Cd3CoSeS3 (Amm2)

Cd3CoSeS3 was built from Cd3MnS4 (Amm2; itself made from CdS by substitution) by replacing Mn by Co, then replacing 25% of the S by Se in an ordered pattern.

PBE: plane-wave DFT (VASP), gave the structure
PET-OMat-S: machine-learned potential, relaxed for itself

Computing times, on virtual CPUs of a shared server
Method | k-points | One run
PBE (VASP) | 6×4×4 | 3 min on 2 CPUs
PET-OMat-S | n/a | under 1 s on 1 CPU
One run is the wall time to compute the 8-atom cell from scratch, at fixed geometry with those k-points, plus any analysis of its bands, orbitals and charges, which differs between methods.

The formation energy's elemental references include the S8 molecule. The spins were started parallel, and another order may lie lower.

{"space_group": "Amm2 (No. 38)", "abc_angstrom": [4.112, 8.267, 11.687], "angles": [90, 90, 90], "sites": [["Se", "2b", 0.5, 0, 0.3736], ["S", "4d", 0, 0.23, 0.1156], ["S", "2b", 0.5, 0, 0.8913], ["Co", "2a", 0, 0, 0.0002], ["Cd", "4e", 0.5, 0.2608, 0.2471], ["Cd", "2a", 0, 0, 0.5096]]}

Co has 4 S at 2.33 to 2.42 Å.

Property | PBE | PET-OMat-S
Band gap (eV) | 0.31 | n/a
Formation energy (eV/atom) | −0.431 | −0.439
Spin moment per atom (μB) | 0.38 | n/a
Volume per atom (Å³) | 24.83 | 24.85
Bulk modulus (GPa) | n/a | 52
Harmonic-mean electron mass (m_e) | 2.814 | n/a

In PBE the valence edge is mainly S p and Co d; the conduction edge is mainly Co d.

At 0 K, PET-OMat-S finds no imaginary vibration in a supercell of 16 atoms. Its PBE energy of mixing from Cd3CoS4 and Cd3CoSe4 in the Amm2 structure is +19 meV/atom.